Relaxed structures: Ag3Cu3Sn2

In Ag3Cu3Sn2, every Cu atom was replaced by Ni, Pd, In or Au. Each began in the structure of Ag3Cu3Sn2, and the atoms and the lattice relaxed within its symmetry.

Ag3Ni3Sn2 (P-4m2), relaxed in PBEsol (VASP):
{"group": "P-4m2", "cell": {"a": 4.278, "c": 6.605}, "sites": [["Ag", "1b", 0.5, 0.5, 0], ["Ag", "2g", 0, 0.5, 0.74], ["Ni", "1a", 0, 0, 0], ["Ni", "1c", 0.5, 0.5, 0.5], ["Ni", "1d", 0, 0, 0.5], ["Sn", "2g", 0, 0.5, 0.2714]]}

Ag3Pd3Sn2 (Pm), relaxed in PBEsol (VASP):
{"group": "Pm", "cell": {"a": 4.76, "b": 4.651, "c": 6.043, "beta": 90.25}, "sites": [["Ag", "1a", 0.7015, 0, 0.4961], ["Ag", "1b", 0.299, 0.5, 0.0035], ["Ag", "1b", 0.8054, 0.5, 0.2497], ["Pd", "1a", 0.199, 0, 0.2502], ["Pd", "1a", 0.1996, 0, 0.7494], ["Pd", "1b", 0.7981, 0.5, 0.7506], ["Sn", "1a", 0.7052, 0, 0.9874], ["Sn", "1b", 0.2921, 0.5, 0.5131]]}

Ag3Au3Sn2 (Pm), relaxed in PBEsol (VASP):
{"group": "Pm", "cell": {"a": 5.065, "b": 4.811, "c": 6.011, "beta": 90.26}, "sites": [["Ag", "1a", 0.6832, 0, 0.4957], ["Ag", "1b", 0.319, 0.5, 0.0037], ["Ag", "1b", 0.8297, 0.5, 0.2487], ["Au", "1a", 0.1715, 0, 0.2513], ["Au", "1a", 0.1737, 0, 0.7488], ["Au", "1b", 0.8239, 0.5, 0.7511], ["Sn", "1a", 0.6755, 0, 0.9964], ["Sn", "1b", 0.3234, 0.5, 0.5043]]}

Ag3Au3Sn2 (Pm), held on the lattice of Ag3Cu3Sn2, relaxed in PBEsol (VASP):
{"group": "Pm", "cell": {"a": 4.85, "b": 4.489, "c": 5.906, "beta": 90.2}, "sites": [["Ag", "1a", 0.6788, 0, 0.4964], ["Ag", "1b", 0.3236, 0.5, 0.0031], ["Ag", "1b", 0.8268, 0.5, 0.2494], ["Au", "1a", 0.1706, 0, 0.2507], ["Au", "1a", 0.1755, 0, 0.7486], ["Au", "1b", 0.8246, 0.5, 0.7515], ["Sn", "1a", 0.676, 0, 0.999], ["Sn", "1b", 0.3241, 0.5, 0.5013]]}
